Relaxed structures: Y4CSn2

One point defect at a time was put into Y4CSn2: C vacancy; Y vacancy (10-fold site); Sn vacancy. The perfect cell has 35 atoms. Its lattice was held, and the atoms relaxed.

Y4CSn2 (I4/mmm), relaxed in r2SCAN+D3(BJ):
{"group": "I4/mmm", "cell": {"a": 4.767, "c": 15.869}, "sites": [["C", "2a", 0, 0, 0], ["Sn", "4e", 0, 0, 0.3595], ["Y", "4c", 0, 0.5, 0], ["Y", "4e", 0, 0, 0.1605]]}

A neutral C vacancy in Y4CSn2 (I4/mmm), 35-atom cell, spin-polarized, relaxed in r2SCAN:
{"group": "I4/m", "cell": {"a": 10.711, "c": 15.941}, "sites": [["C", "8h", 0.1049, 0.698, 0.5], ["Sn", "4e", 0, 0, 0.3652], ["Sn", "16i", 0.0984, 0.7034, 0.1406], ["Y", "4c", 0, 0.5, 0], ["Y", "4e", 0, 0, 0.1774], ["Y", "8h", 0.0993, 0.2024, 0.5], ["Y", "8h", 0.0995, 0.1975, 0], ["Y", "16i", 0.1029, 0.698, 0.3403]]}

A neutral C vacancy in Y4CSn2 (I4/mmm), 35-atom cell, spin-polarized, relaxed in PBEsol (doubtful):
{"group": "I4/m", "cell": {"a": 10.593, "c": 15.761}, "sites": [["C", "8h", 0.1057, 0.698, 0.5], ["Sn", "4e", 0, 0, 0.3659], ["Sn", "16i", 0.0984, 0.7032, 0.1404], ["Y", "4c", 0, 0.5, 0], ["Y", "4e", 0, 0, 0.1778], ["Y", "8h", 0.099, 0.1968, 0], ["Y", "8h", 0.0992, 0.2028, 0.5], ["Y", "16i", 0.1027, 0.698, 0.3403]]}

A neutral C vacancy in Y4CSn2 (I4/mmm), 35-atom cell, spin-polarized, relaxed in r2SCAN+D3(BJ):
{"group": "I4/m", "cell": {"a": 10.659, "c": 15.869}, "sites": [["C", "8h", 0.1053, 0.6979, 0.5], ["Sn", "4e", 0, 0, 0.3652], ["Sn", "16i", 0.0984, 0.7033, 0.1407], ["Y", "4c", 0, 0.5, 0], ["Y", "4e", 0, 0, 0.1776], ["Y", "8h", 0.0992, 0.1969, 0], ["Y", "8h", 0.0992, 0.2026, 0.5], ["Y", "16i", 0.1029, 0.698, 0.3399]]}

A neutral Y vacancy (10-fold site) in Y4CSn2 (I4/mmm), 35-atom cell, relaxed in r2SCAN:
{"group": "I4", "cell": {"a": 10.711, "c": 15.941}, "sites": [["C", "2a", 0, 0, 0.2222], ["C", "8c", 0.1042, 0.6997, 0.7011], ["Sn", "2a", 0, 0, 0.5641], ["Sn", "2a", 0, 0, 0.8379], ["Sn", "8c", 0.0996, 0.6989, 0.3395], ["Sn", "8c", 0.1047, 0.6881, 0.0594], ["Y", "2a", 0, 0, 0.3643], ["Y", "4b", 0, 0.5, 0.2001], ["Y", "8c", 0.0978, 0.1949, 0.1934], ["Y", "8c", 0.0986, 0.2019, 0.7007], ["Y", "8c", 0.1021, 0.7004, 0.5387], ["Y", "8c", 0.1052, 0.7002, 0.8601]]}

A neutral Y vacancy (10-fold site) in Y4CSn2 (I4/mmm), 35-atom cell, relaxed in PBEsol:
{"group": "I4", "cell": {"a": 10.593, "c": 15.761}, "sites": [["C", "2a", 0, 0, 0.823], ["C", "8c", 0.1044, 0.6996, 0.301], ["Sn", "2a", 0, 0, 0.1651], ["Sn", "2a", 0, 0, 0.4388], ["Sn", "8c", 0.0992, 0.6995, 0.939], ["Sn", "8c", 0.1046, 0.6879, 0.6592], ["Y", "2a", 0, 0, 0.9658], ["Y", "4b", 0, 0.5, 0.3], ["Y", "8c", 0.0979, 0.1949, 0.7932], ["Y", "8c", 0.0985, 0.202, 0.3011], ["Y", "8c", 0.1025, 0.7013, 0.1385], ["Y", "8c", 0.1055, 0.6995, 0.46]]}

A neutral Y vacancy (10-fold site) in Y4CSn2 (I4/mmm), 35-atom cell, relaxed in r2SCAN+D3(BJ):
{"group": "I4", "cell": {"a": 10.659, "c": 15.869}, "sites": [["C", "2a", 0, 0, 0.2223], ["C", "8c", 0.1043, 0.6997, 0.701], ["Sn", "2a", 0, 0, 0.564], ["Sn", "2a", 0, 0, 0.8391], ["Sn", "8c", 0.0995, 0.699, 0.3395], ["Sn", "8c", 0.1045, 0.6884, 0.0592], ["Y", "2a", 0, 0, 0.3649], ["Y", "4b", 0, 0.5, 0.2001], ["Y", "8c", 0.0978, 0.1948, 0.1931], ["Y", "8c", 0.0986, 0.2018, 0.7009], ["Y", "8c", 0.1022, 0.7006, 0.5382], ["Y", "8c", 0.1051, 0.7003, 0.8606]]}

A neutral Sn vacancy in Y4CSn2 (I4/mmm), 35-atom cell, relaxed in r2SCAN:
{"group": "I4", "cell": {"a": 10.711, "c": 15.941}, "sites": [["C", "2a", 0, 0, 0.1956], ["C", "8c", 0.0996, 0.7004, 0.7047], ["Sn", "2a", 0, 0, 0.5645], ["Sn", "8c", 0.1012, 0.6997, 0.0591], ["Sn", "8c", 0.1027, 0.7016, 0.3406], ["Y", "2a", 0, 0, 0.0394], ["Y", "2a", 0, 0, 0.3598], ["Y", "4b", 0, 0.5, 0.1963], ["Y", "8c", 0.0991, 0.2, 0.1978], ["Y", "8c", 0.1011, 0.2017, 0.7015], ["Y", "8c", 0.1019, 0.7019, 0.5387], ["Y", "8c", 0.1051, 0.6826, 0.8596]]}

A neutral Sn vacancy in Y4CSn2 (I4/mmm), 35-atom cell, relaxed in PBEsol:
{"group": "I4", "cell": {"a": 10.593, "c": 15.761}, "sites": [["C", "2a", 0, 0, 0.7954], ["C", "8c", 0.0996, 0.7003, 0.3047], ["Sn", "2a", 0, 0, 0.1644], ["Sn", "8c", 0.1017, 0.6995, 0.6593], ["Sn", "8c", 0.1028, 0.7017, 0.9403], ["Y", "2a", 0, 0, 0.6384], ["Y", "2a", 0, 0, 0.9597], ["Y", "4b", 0, 0.5, 0.2962], ["Y", "8c", 0.099, 0.2001, 0.7977], ["Y", "8c", 0.101, 0.2012, 0.3017], ["Y", "8c", 0.1015, 0.702, 0.1388], ["Y", "8c", 0.1044, 0.6829, 0.4599]]}

A neutral Sn vacancy in Y4CSn2 (I4/mmm), 35-atom cell, relaxed in r2SCAN+D3(BJ):
{"group": "I4", "cell": {"a": 10.659, "c": 15.869}, "sites": [["C", "2a", 0, 0, 0.1954], ["C", "8c", 0.0996, 0.7004, 0.7049], ["Sn", "2a", 0, 0, 0.5642], ["Sn", "8c", 0.1013, 0.6997, 0.059], ["Sn", "8c", 0.1027, 0.7017, 0.3407], ["Y", "2a", 0, 0, 0.0379], ["Y", "2a", 0, 0, 0.3603], ["Y", "4b", 0, 0.5, 0.1964], ["Y", "8c", 0.099, 0.1999, 0.1978], ["Y", "8c", 0.101, 0.2015, 0.7016], ["Y", "8c", 0.1018, 0.7019, 0.5383], ["Y", "8c", 0.1048, 0.6832, 0.8601]]}
